Monoclinic MoOsSe2Te2 from first principles

MoOsSe2Te2 was derived from MoRuSe2Te2 (P2/m; itself made from RuTe2 by substitution) by replacing Ru by Os.

PBE: plane-wave DFT (VASP), gave the structure
MACE-MPA-0: machine-learned potential, relaxed for itself

Computing times, on virtual CPUs of a shared server
Method | k-points | One run
PBE (VASP) | 6×10×5 | 3.4 min on 2 CPUs
MACE-MPA-0 | n/a | under 1 s on 1 CPU
One run is the wall time to compute the 6-atom cell from scratch, at fixed geometry with those k-points, plus any analysis of its bands, orbitals and charges, which differs between methods.

A machine-learned potential finds that this structure, once disturbed, distorts and gains at least 50 meV per atom. The density of states is a broadened average over interpolated bands, and can be 20% or more from the value at the Fermi level itself.

The crystal is monoclinic (P2/m). Its primitive cell in extended XYZ format, in Å:
6
Lattice="5.5191 0 0.1427 0 3.7444 0 0.1709 0 6.4558" pbc="T T T"
Se 3.966 1.872 1.042
Se 1.724 1.872 5.556
Mo 0 0 0
Os 2.845 1.872 3.299
Te 1.259 0 2.352
Te 4.431 0 4.247

Method | Formation energy (eV/atom) | Volume per atom (Å³) | Bulk modulus (GPa) | Density of states at E_F (states/eV per atom)
PBE | −0.073 | 22.22 | n/a | 0.54
MACE-MPA-0 | −0.087 | 21.92 | 92 | n/a

It has no band gap in PBE, and the states at the Fermi level are mainly Mo d and Os d.

At 0 K, MACE-MPA-0 finds it unstable, with imaginary vibration in a supercell of 48 atoms (down to 112i cm⁻¹).